Computed properties of TiMo3S8 (Imm2)

TiMo3S8 was derived from WMo3S8 (Imm2; itself made from MoS2 by substitution) by replacing W by Ti.

Structure relaxed by PBE+D3(BJ) in the program VASP.

Computing times, on virtual CPUs of a shared server
Method | k-points | Work | Runs | Total CPU time
PBE+D3(BJ) (VASP) | 11×11×11 | 4 cells of 12 atoms, relaxed | 30 | 11 h
This crystal was computed as one of a series. A total includes any relaxation, mostly from another method's geometry, and further runs for band edges, spin states, other properties or references, whose cells and meshes can differ.

The density of states is a broadened average over interpolated bands, and can be 20% or more from the value at the Fermi level itself. The formation energy's elemental references include the S8 molecule.

Method | Formation energy (eV/atom) | Volume per atom (Å³) | Density of states within 0.4 eV of E_F (states/eV per atom)
PBE+D3(BJ) | −1.037 | 17.38 | 0.30

It has no band gap in PBE+D3(BJ), and the states at the Fermi level are mainly Mo d, S p and Ti d. Local-orbital LDA in the program SIESTA disagrees on the formation energy, giving −1.303 eV/atom.

The crystal is orthorhombic (Imm2). Its primitive cell in fractional coordinates:
a, b, c = 3.172, 5.532, 12.308 Å; α, β, γ = 77.01°, 97.4°, 90°
S 0.6848 0.982 0.3697
S 0.0656 0.2669 0.1311
S 0.8153 0.8512 0.6306
S 0.9344 0.398 0.8689
S 0.1847 0.4818 0.3694
S 0.5645 0.7664 0.1289
S 0.3152 0.3517 0.6303
S 0.4355 0.8953 0.8711
Mo 0.25 0.0838 0.5001
Mo 0 0.6636 0
Mo 0.75 0.5838 0.4999
Ti 0.5 0.1755 0